Relaxed structures: In2PSb

In In2PSb, a fraction x of the In atoms was replaced by Ga. Every composition used one cell of 16 atoms with 8 of these sites, and the atoms and the lattice relaxed.

In2PSb (Cm), relaxed in PBEsol (VASP):
{"group": "Cm", "cell": {"a": 7.585, "b": 4.382, "c": 14.59, "beta": 100.02}, "sites": [["In", "2a", 0, 0, 0.0001], ["In", "2a", 0.2426, 0.5, 0.2278], ["In", "2a", 0.2572, 0, 0.7714], ["In", "2a", 0.4996, 0, 0.4988], ["P", "2a", 0.1837, 0.5, 0.0511], ["P", "2a", 0.4406, 0.5, 0.8218], ["Sb", "2a", 0.1916, 0, 0.5747], ["Sb", "2a", 0.4347, 0, 0.3043]]}

InGaPSb (Pm), relaxed in PBEsol (VASP):
{"group": "Pm", "cell": {"a": 7.35, "b": 4.223, "c": 14.078, "beta": 99.65}, "sites": [["Ga", "1a", 0.0006, 0, 0.0007], ["Ga", "1a", 0.2572, 0, 0.773], ["Ga", "1a", 0.5011, 0, 0.4992], ["Ga", "1a", 0.7443, 0, 0.2271], ["In", "1b", 0.2426, 0.5, 0.2288], ["In", "1b", 0.5003, 0.5, 0.9991], ["In", "1b", 0.7562, 0.5, 0.7728], ["In", "1b", 0.9993, 0.5, 0.5032], ["P", "1a", 0.0459, 0, 0.1728], ["P", "1a", 0.3015, 0, 0.9437], ["P", "1b", 0.5738, 0.5, 0.1823], ["P", "1b", 0.8317, 0.5, 0.9539], ["Sb", "1a", 0.5503, 0, 0.6906], ["Sb", "1a", 0.7965, 0, 0.4201], ["Sb", "1b", 0.0786, 0.5, 0.7021], ["Sb", "1b", 0.3202, 0.5, 0.4306]]}

InGa3P2Sb2 (Cm), relaxed in PBEsol (VASP):
{"group": "Cm", "cell": {"a": 7.213, "b": 4.168, "c": 13.832, "beta": 100.05}, "sites": [["Ga", "2a", 0.0001, 0.5, 0.5009], ["Ga", "2a", 0.245, 0.5, 0.2355], ["Ga", "2a", 0.2552, 0, 0.7651], ["In", "2a", 0.5, 0.5, 0.9997], ["P", "2a", 0.0623, 0, 0.1873], ["P", "2a", 0.3125, 0, 0.9373], ["Sb", "2a", 0.0649, 0.5, 0.6939], ["Sb", "2a", 0.3099, 0.5, 0.4303]]}

Ga2PSb (Cm), relaxed in PBEsol (VASP):
{"group": "Cm", "cell": {"a": 7.075, "b": 4.088, "c": 13.588, "beta": 100.03}, "sites": [["Ga", "2a", 0, 0, 0.9999], ["Ga", "2a", 0.0003, 0.5, 0.5013], ["Ga", "2a", 0.2426, 0.5, 0.2277], ["Ga", "2a", 0.2577, 0, 0.7732], ["P", "2a", 0.059, 0, 0.1769], ["P", "2a", 0.3162, 0, 0.9484], ["Sb", "2a", 0.0657, 0.5, 0.6969], ["Sb", "2a", 0.3085, 0.5, 0.4257]]}
